Computed properties of Pt3Cd3Sn2 (Pm)

The starting structure is that of Ag3Sn (Pmmn), with Ag replaced by equal parts of Pt and Cd in one ordered arrangement. Relaxed with PBEsol (GPAW) in place of PBEsol (VASP), this cell has a longest distance from Pt to its first shell of neighbours of 3.38 Å in place of 3.45 Å, so its geometry is uncertain.

We optimised the atoms and lattice with plane-wave PBEsol in VASP, keeping the symmetry. For comparison we relaxed it with the machine-learned potential MACE-MPA-0.

Computing times, on virtual CPUs of a shared server
Method | k-points | One run
PBEsol (VASP) | 7×9×7 | 3.4 min on 2 CPUs
MACE-MPA-0 | n/a | under 1 s on 1 CPU
One run is the wall time to compute the 8-atom cell from scratch, at fixed geometry with those k-points, plus any analysis of its bands, orbitals and charges, which differs between methods.

The density of states is a broadened average over interpolated bands, and can be 20% or more from the value at the Fermi level itself.

Formation energy (eV/atom): PBEsol gives −0.289, MACE-MPA-0 gives −0.297
Volume per atom (Å³): PBEsol gives 19.14, MACE-MPA-0 gives 20.50
Bulk modulus (GPa): MACE-MPA-0 gives 73
Density of states at E_F (states/eV per atom): PBEsol gives 0.32

It has no band gap in PBEsol.

At 0 K, MACE-MPA-0 finds a vibration that is very soft or unstable.

The crystal is monoclinic (Pm). Its primitive cell in fractional coordinates:
a, b, c = 5.703, 4.32, 6.221 Å; α, β, γ = 90°, 92.27°, 90°
Cd 0.7235 0 0.5808
Cd 0.1962 0 0.717
Cd 0.9836 0.5 0.9201
Sn 0.5339 0 0.0821
Sn 0.276 0.5 0.392
Pt 0.4981 0.5 0.7864
Pt 0.0611 0 0.2405
Pt 0.7275 0.5 0.2812